Relaxed structures: SiBiTe3

One point defect at a time was put into a sheet of SiBiTe3: Si-on-Bi antisite; Te-on-Bi antisite. The perfect cell has 30 atoms. Its lattice was held, and the atoms relaxed.

A sheet of SiBiTe3, relaxed in r2SCAN:
30
Lattice="0 12.7006 0 -10.999 -6.3503 0 0 0 17.0405" pbc="T T F"
Te -9.809 -4.177 6.532
Te -6.046 -2.117 6.532
Te -9.809 -0.056 6.532
Te -2.477 -0.056 6.532
Te -6.143 2.173 6.532
Te -9.712 4.234 6.532
Te -2.379 4.234 6.532
Te -6.143 6.294 6.532
Te -2.477 8.523 6.532
Si -3.666 -2.117 7.364
Si -7.333 4.234 7.364
Si 0 4.234 7.364
Bi -7.333 -4.234 8.52
Bi -7.333 0 8.52
Bi 0 0 8.52
Bi -3.666 2.117 8.52
Bi -3.666 6.35 8.52
Bi 0 8.467 8.52
Si -3.666 -2.117 9.677
Si -7.333 4.234 9.677
Si 0 4.234 9.677
Te -8.62 -2.117 10.508
Te -4.856 -0.056 10.508
Te -8.522 2.173 10.508
Te -1.19 2.173 10.508
Te -4.953 4.234 10.508
Te -8.522 6.294 10.508
Te -1.19 6.294 10.508
Te -4.856 8.523 10.508
Te -1.287 10.584 10.508

A sheet of SiBiTe3, relaxed in PBEsol:
30
Lattice="0 12.5305 0 -10.8518 -6.2653 0 0 0 17.0405" pbc="T T F"
Te -9.665 -4.144 6.529
Te -5.991 -2.088 6.529
Te -9.665 -0.033 6.529
Te -2.43 -0.033 6.529
Te -6.048 2.121 6.529
Te -9.608 4.177 6.529
Te -2.374 4.177 6.529
Te -6.048 6.232 6.529
Te -2.43 8.387 6.529
Si -3.617 -2.088 7.365
Si -7.235 4.177 7.365
Si 0 4.177 7.365
Bi -7.235 -4.177 8.52
Bi -7.235 0 8.52
Bi 0 0 8.52
Bi -3.617 2.088 8.52
Bi -3.617 6.265 8.52
Bi 0 8.354 8.52
Si -3.617 -2.088 9.675
Si -7.235 4.177 9.675
Si 0 4.177 9.675
Te -8.478 -2.088 10.512
Te -4.804 -0.033 10.512
Te -8.421 2.121 10.512
Te -1.187 2.121 10.512
Te -4.861 4.177 10.512
Te -8.421 6.232 10.512
Te -1.187 6.232 10.512
Te -4.804 8.387 10.512
Te -1.244 10.442 10.512

A sheet of SiBiTe3, relaxed in r2SCAN+D4:
30
Lattice="0 12.6358 0 -10.9429 -6.3179 0 0 0 17.0405" pbc="T T F"
Te -9.756 -4.162 6.527
Te -6.021 -2.106 6.527
Te -9.756 -0.05 6.527
Te -2.461 -0.05 6.527
Te -6.108 2.156 6.527
Te -9.669 4.212 6.527
Te -2.374 4.212 6.527
Te -6.108 6.268 6.527
Te -2.461 8.474 6.527
Si -3.648 -2.106 7.364
Si -7.295 4.212 7.364
Si 0 4.212 7.364
Bi -7.295 -4.212 8.52
Bi -7.295 0 8.52
Bi 0 0 8.52
Bi -3.648 2.106 8.52
Bi -3.648 6.318 8.52
Bi 0 8.424 8.52
Si -3.648 -2.106 9.676
Si -7.295 4.212 9.676
Si 0 4.212 9.676
Te -8.569 -2.106 10.514
Te -4.834 -0.05 10.514
Te -8.482 2.156 10.514
Te -1.187 2.156 10.514
Te -4.922 4.212 10.514
Te -8.482 6.268 10.514
Te -1.187 6.268 10.514
Te -4.834 8.474 10.514
Te -1.274 10.53 10.514

A neutral Si-on-Bi antisite in a sheet of SiBiTe3, 30-atom cell, spin-polarized, relaxed in r2SCAN:
30
Lattice="0 12.7006 0 -10.999 -6.3503 0 0 0 17.0405" pbc="T T F"
Te -5.996 -2.054 6.531
Te -9.78 -0.13 6.531
Te -6.222 2.185 6.531
Te -2.373 4.217 6.52
Te -6.16 6.297 6.52
Te -2.465 8.537 6.52
Te -9.902 -4.361 6.691
Te -2.271 -0.045 6.691
Te -9.825 4.406 6.691
Si -0.002 4.176 7.368
Si -7.382 4.264 7.368
Si -3.615 10.611 7.368
Bi -7.359 -4.249 8.52
Bi -7.333 0 8.53
Si 0 0 8.52
Bi -3.64 2.102 8.52
Bi -3.666 6.35 8.51
Bi 0 8.497 8.52
Si -10.997 -2.175 9.673
Si -3.617 -2.086 9.673
Si -7.384 4.261 9.673
Te -1.097 1.989 10.35
Te -8.728 6.306 10.35
Te -1.174 10.756 10.35
Te -8.626 -2.133 10.52
Te -4.839 -0.053 10.52
Te -8.534 2.187 10.52
Te -5.003 4.296 10.509
Te -1.219 6.22 10.509
Te -4.777 8.535 10.509

A neutral Si-on-Bi antisite in a sheet of SiBiTe3, 30-atom cell, spin-polarized, relaxed in PBEsol:
30
Lattice="0 12.5305 0 -10.8518 -6.2653 0 0 0 17.0405" pbc="T T F"
Te -5.943 -2.03 6.538
Te -9.638 -0.103 6.538
Te -6.122 2.133 6.538
Te -2.369 4.163 6.515
Te -6.062 6.235 6.515
Te -2.421 8.397 6.515
Te -9.779 -4.34 6.699
Te -2.204 -0.033 6.699
Te -9.721 4.373 6.699
Si -0.004 4.117 7.369
Si -7.284 4.21 7.369
Si -3.564 10.468 7.369
Bi -7.254 -4.188 8.52
Bi -7.235 0 8.548
Si 0 0 8.52
Bi -3.598 2.077 8.52
Bi -3.617 6.265 8.493
Bi 0 8.376 8.52
Si -10.847 -2.148 9.672
Si -3.568 -2.055 9.672
Si -7.288 4.203 9.672
Te -1.073 1.925 10.342
Te -8.648 6.232 10.342
Te -1.131 10.639 10.342
Te -8.483 -2.102 10.526
Te -4.79 -0.03 10.526
Te -8.431 2.132 10.526
Te -4.908 4.236 10.502
Te -1.214 6.162 10.502
Te -4.729 8.398 10.502

A neutral Si-on-Bi antisite in a sheet of SiBiTe3, 30-atom cell, spin-polarized, relaxed in r2SCAN+D4:
30
Lattice="0 12.6358 0 -10.9429 -6.3179 0 0 0 17.0405" pbc="T T F"
Te -5.974 -2.046 6.525
Te -9.728 -0.121 6.525
Te -6.184 2.168 6.525
Te -2.369 4.198 6.516
Te -6.123 6.27 6.516
Te -2.451 8.486 6.516
Te -9.851 -4.343 6.689
Te -2.256 -0.042 6.689
Te -9.779 4.385 6.689
Si -7.341 4.242 7.368
Si -0.003 4.158 7.368
Si -3.599 10.554 7.368
Bi -7.319 -4.226 8.52
Bi -7.295 0 8.53
Si 0 0 8.52
Bi -3.624 2.092 8.52
Bi -3.648 6.318 8.51
Bi 0 8.452 8.52
Si -10.94 -2.16 9.672
Si -3.602 -2.076 9.672
Si -7.344 4.237 9.672
Te -1.091 1.975 10.351
Te -8.687 6.276 10.351
Te -1.164 10.703 10.351
Te -8.574 -2.12 10.524
Te -4.82 -0.048 10.524
Te -8.492 2.168 10.524
Te -4.969 4.272 10.515
Te -1.215 6.197 10.515
Te -4.759 8.485 10.515

A neutral Te-on-Bi antisite in a sheet of SiBiTe3, 30-atom cell, spin-polarized, relaxed in r2SCAN:
30
Lattice="0 12.7006 0 -10.999 -6.3503 0 0 0 17.0405" pbc="T T F"
Te -6.053 -2.105 6.523
Te -9.796 -0.056 6.523
Te -6.149 2.161 6.523
Te -2.377 4.231 6.53
Te -6.146 6.293 6.53
Te -2.476 8.527 6.53
Te -9.805 -4.175 6.563
Te -2.481 -0.054 6.563
Te -9.712 4.229 6.563
Si -3.676 -2.121 7.364
Si -7.324 4.228 7.364
Si 0.001 4.244 7.364
Bi -7.329 -4.232 8.52
Bi -7.333 0 8.522
Te 0 0 8.52
Bi -3.67 2.119 8.52
Bi -3.666 6.35 8.518
Bi 0 8.463 8.52
Si -3.675 -2.122 9.677
Si -7.323 4.229 9.677
Si -0.001 4.244 9.677
Te -8.622 -2.119 10.511
Te -4.853 -0.057 10.511
Te -8.523 2.177 10.511
Te -1.194 2.175 10.477
Te -4.946 4.245 10.517
Te -8.518 6.297 10.477
Te -1.203 6.295 10.517
Te -4.85 8.511 10.517
Te -1.287 10.579 10.477

A neutral Te-on-Bi antisite in a sheet of SiBiTe3, 30-atom cell, spin-polarized, relaxed in PBEsol:
30
Lattice="0 12.5305 0 -10.8518 -6.2653 0 0 0 17.0405" pbc="T T F"
Te -5.997 -2.064 6.516
Te -9.641 -0.039 6.516
Te -6.065 2.104 6.516
Te -2.373 4.174 6.525
Te -6.05 6.233 6.525
Te -2.428 8.388 6.525
Te -9.67 -4.16 6.593
Te -2.415 -0.029 6.593
Te -9.619 4.189 6.593
Si -7.222 4.172 7.365
Si -0.002 4.19 7.365
Si -3.628 10.434 7.365
Bi -7.212 -4.164 8.52
Bi -7.235 0 8.53
Te 0 0 8.52
Bi -3.639 2.101 8.52
Bi -3.617 6.265 8.51
Bi 0 8.328 8.52
Si -10.85 -2.075 9.675
Si -3.63 -2.093 9.675
Si -7.224 4.168 9.675
Te -1.182 2.106 10.447
Te -8.437 6.236 10.447
Te -1.233 10.454 10.447
Te -8.479 -2.091 10.515
Te -4.801 -0.032 10.515
Te -8.423 2.123 10.515
Te -4.855 4.201 10.524
Te -1.211 6.226 10.524
Te -4.786 8.369 10.524

A neutral Te-on-Bi antisite in a sheet of SiBiTe3, 30-atom cell, spin-polarized, relaxed in r2SCAN+D4:
30
Lattice="0 12.6358 0 -10.9429 -6.3179 0 0 0 17.0405" pbc="T T F"
Te -6.028 -2.093 6.518
Te -9.742 -0.051 6.518
Te -6.116 2.144 6.518
Te -2.37 4.209 6.524
Te -6.113 6.266 6.524
Te -2.46 8.479 6.524
Te -9.751 -4.159 6.557
Te -2.465 -0.047 6.557
Te -9.67 4.206 6.557
Si -10.942 -2.096 7.364
Si -3.656 -2.11 7.364
Si -7.288 4.206 7.364
Bi -7.291 -4.21 8.52
Bi -7.295 0 8.524
Te 0 0 8.52
Bi -3.652 2.108 8.52
Bi -3.648 6.318 8.517
Bi 0 8.419 8.52
Si -7.286 4.208 9.676
Si -0.001 4.221 9.676
Si -3.655 10.524 9.676
Te -8.573 -2.109 10.517
Te -4.83 -0.052 10.517
Te -8.483 2.161 10.517
Te -1.192 2.158 10.483
Te -4.915 4.225 10.523
Te -8.477 6.271 10.483
Te -1.201 6.267 10.523
Te -4.827 8.462 10.523
Te -1.273 10.524 10.483
